Relaxed structures: CoPdGe2

A uniaxial stress strained CoPdGe2 along [100]. Positive strain is tensile. Indices refer to the conventional cell of the ordered crystal (Pmn21). The atoms and the rest of the lattice relaxed, so that the only stress is the imposed one.

CoPdGe2 (Pmn21), relaxed in PW91 (VASP):
{"group": "Pmn2_1", "cell": {"a": 3.466, "b": 5.574, "c": 6.214}, "sites": [["Co", "2a", 0, 0.2517, 0.6976], ["Ge", "2a", 0, 0.4519, 0.0784], ["Ge", "2a", 0, 0.9269, 0.4181], ["Pd", "2a", 0, 0.7596, 0.806]]}

CoPdGe2 (Pmn21), relaxed in rSCAN (GPAW):
{"group": "Pmn2_1", "cell": {"a": 3.435, "b": 5.481, "c": 6.133}, "sites": [["Co", "2a", 0, 0.2525, 0.6992], ["Ge", "2a", 0, 0.448, 0.0762], ["Ge", "2a", 0, 0.9261, 0.4186], ["Pd", "2a", 0, 0.759, 0.8061]]}

CoPdGe2 (Pmn21), relaxed in LDA (SIESTA):
{"group": "Pmn2_1", "cell": {"a": 3.358, "b": 5.517, "c": 6.065}, "sites": [["Co", "2a", 0, 0.2533, 0.6946], ["Ge", "2a", 0, 0.4486, 0.0769], ["Ge", "2a", 0, 0.9245, 0.419], ["Pd", "2a", 0, 0.7617, 0.8095]]}

CoPdGe2 (Pmn21), -1.5% uniaxial strain along [100], relaxed in PBEsol (Quantum ESPRESSO):
{"group": "Pmn2_1", "cell": {"a": 3.351, "b": 5.539, "c": 6.128}, "sites": [["Co", "2a", 0, 0.2525, 0.6956], ["Ge", "2a", 0, 0.4496, 0.0753], ["Ge", "2a", 0, 0.9248, 0.4207], ["Pd", "2a", 0, 0.7608, 0.8083]]}

CoPdGe2 (Pmn21), -1.5% uniaxial strain along [100], relaxed in PW91 (VASP):
{"group": "Pmn2_1", "cell": {"a": 3.414, "b": 5.617, "c": 6.24}, "sites": [["Co", "2a", 0, 0.2508, 0.6968], ["Ge", "2a", 0, 0.4526, 0.0765], ["Ge", "2a", 0, 0.9267, 0.4203], ["Pd", "2a", 0, 0.7594, 0.8064]]}

CoPdGe2 (Pmn21), -1.5% uniaxial strain along [100], relaxed in rSCAN (GPAW):
{"group": "Pmn2_1", "cell": {"a": 3.383, "b": 5.521, "c": 6.161}, "sites": [["Co", "2a", 0, 0.2517, 0.6985], ["Ge", "2a", 0, 0.4488, 0.0743], ["Ge", "2a", 0, 0.926, 0.4207], ["Pd", "2a", 0, 0.7587, 0.8066]]}

CoPdGe2 (Pmn21), -1.5% uniaxial strain along [100], relaxed in LDA (SIESTA):
{"group": "Pmn2_1", "cell": {"a": 3.308, "b": 5.559, "c": 6.094}, "sites": [["Co", "2a", 0, 0.2526, 0.6942], ["Ge", "2a", 0, 0.4496, 0.0747], ["Ge", "2a", 0, 0.9246, 0.4215], ["Pd", "2a", 0, 0.7614, 0.8096]]}

CoPdGe2 (Pmn21), +1.5% uniaxial strain along [100], relaxed in PBEsol (Quantum ESPRESSO):
{"group": "Pmn2_1", "cell": {"a": 3.453, "b": 5.457, "c": 6.071}, "sites": [["Co", "2a", 0, 0.2542, 0.6967], ["Ge", "2a", 0, 0.448, 0.0795], ["Ge", "2a", 0, 0.925, 0.4161], ["Pd", "2a", 0, 0.7614, 0.8077]]}

CoPdGe2 (Pmn21), +1.5% uniaxial strain along [100], relaxed in PW91 (VASP):
{"group": "Pmn2_1", "cell": {"a": 3.518, "b": 5.532, "c": 6.188}, "sites": [["Co", "2a", 0, 0.2526, 0.6984], ["Ge", "2a", 0, 0.4512, 0.0803], ["Ge", "2a", 0, 0.9271, 0.4159], ["Pd", "2a", 0, 0.7599, 0.8054]]}

CoPdGe2 (Pmn21), +1.5% uniaxial strain along [100], relaxed in rSCAN (GPAW):
{"group": "Pmn2_1", "cell": {"a": 3.486, "b": 5.441, "c": 6.108}, "sites": [["Co", "2a", 0, 0.2532, 0.7], ["Ge", "2a", 0, 0.4475, 0.0781], ["Ge", "2a", 0, 0.9264, 0.4164], ["Pd", "2a", 0, 0.7593, 0.8054]]}

CoPdGe2 (Pmn21), +1.5% uniaxial strain along [100], relaxed in LDA (SIESTA):
{"group": "Pmn2_1", "cell": {"a": 3.409, "b": 5.475, "c": 6.036}, "sites": [["Co", "2a", 0, 0.2541, 0.6951], ["Ge", "2a", 0, 0.4476, 0.079], ["Ge", "2a", 0, 0.9246, 0.4166], ["Pd", "2a", 0, 0.7619, 0.8093]]}

CoPdGe2 (Pmn21), +3% uniaxial strain along [100], relaxed in PBEsol (Quantum ESPRESSO):
{"group": "Pmn2_1", "cell": {"a": 3.504, "b": 5.416, "c": 6.043}, "sites": [["Co", "2a", 0, 0.2551, 0.6974], ["Ge", "2a", 0, 0.4474, 0.0817], ["Ge", "2a", 0, 0.9251, 0.4137], ["Pd", "2a", 0, 0.7618, 0.8072]]}

CoPdGe2 (Pmn21), +3% uniaxial strain along [100], relaxed in PW91 (VASP):
{"group": "Pmn2_1", "cell": {"a": 3.57, "b": 5.491, "c": 6.163}, "sites": [["Co", "2a", 0, 0.2534, 0.6993], ["Ge", "2a", 0, 0.4508, 0.0823], ["Ge", "2a", 0, 0.9275, 0.4137], ["Pd", "2a", 0, 0.7602, 0.8046]]}

CoPdGe2 (Pmn21), +3% uniaxial strain along [100], relaxed in rSCAN (GPAW):
{"group": "Pmn2_1", "cell": {"a": 3.538, "b": 5.405, "c": 6.083}, "sites": [["Co", "2a", 0, 0.2539, 0.7009], ["Ge", "2a", 0, 0.4471, 0.08], ["Ge", "2a", 0, 0.9267, 0.4144], ["Pd", "2a", 0, 0.7596, 0.8047]]}

CoPdGe2 (Pmn21), +3% uniaxial strain along [100], relaxed in LDA (SIESTA):
{"group": "Pmn2_1", "cell": {"a": 3.459, "b": 5.436, "c": 6.007}, "sites": [["Co", "2a", 0, 0.255, 0.6956], ["Ge", "2a", 0, 0.4468, 0.0812], ["Ge", "2a", 0, 0.9246, 0.4142], ["Pd", "2a", 0, 0.7623, 0.809]]}

CoPdGe2 (Pmn21), +3% uniaxial strain along [100], other dimensions held, relaxed in PBEsol (Quantum ESPRESSO):
{"group": "Pmn2_1", "cell": {"a": 3.504, "b": 5.498, "c": 6.099}, "sites": [["Co", "2a", 0, 0.2534, 0.6979], ["Ge", "2a", 0, 0.4493, 0.0806], ["Ge", "2a", 0, 0.9268, 0.4149], ["Pd", "2a", 0, 0.7605, 0.8066]]}

CoPdGe2 (Pmn21), +3% uniaxial strain along [100], other dimensions held, relaxed in PW91 (VASP):
{"group": "Pmn2_1", "cell": {"a": 3.57, "b": 5.575, "c": 6.214}, "sites": [["Co", "2a", 0, 0.2516, 0.6997], ["Ge", "2a", 0, 0.4525, 0.0814], ["Ge", "2a", 0, 0.929, 0.4148], ["Pd", "2a", 0, 0.7589, 0.8042]]}

CoPdGe2 (Pmn21), +3% uniaxial strain along [100], other dimensions held, relaxed in rSCAN (GPAW):
{"group": "Pmn2_1", "cell": {"a": 3.538, "b": 5.481, "c": 6.133}, "sites": [["Co", "2a", 0, 0.2523, 0.7015], ["Ge", "2a", 0, 0.4484, 0.0789], ["Ge", "2a", 0, 0.9282, 0.4154], ["Pd", "2a", 0, 0.7583, 0.8042]]}

CoPdGe2 (Pmn21), +3% uniaxial strain along [100], other dimensions held, relaxed in LDA (SIESTA):
{"group": "Pmn2_1", "cell": {"a": 3.459, "b": 5.516, "c": 6.065}, "sites": [["Co", "2a", 0, 0.2533, 0.6962], ["Ge", "2a", 0, 0.4491, 0.0803], ["Ge", "2a", 0, 0.9264, 0.4154], ["Pd", "2a", 0, 0.7611, 0.8081]]}
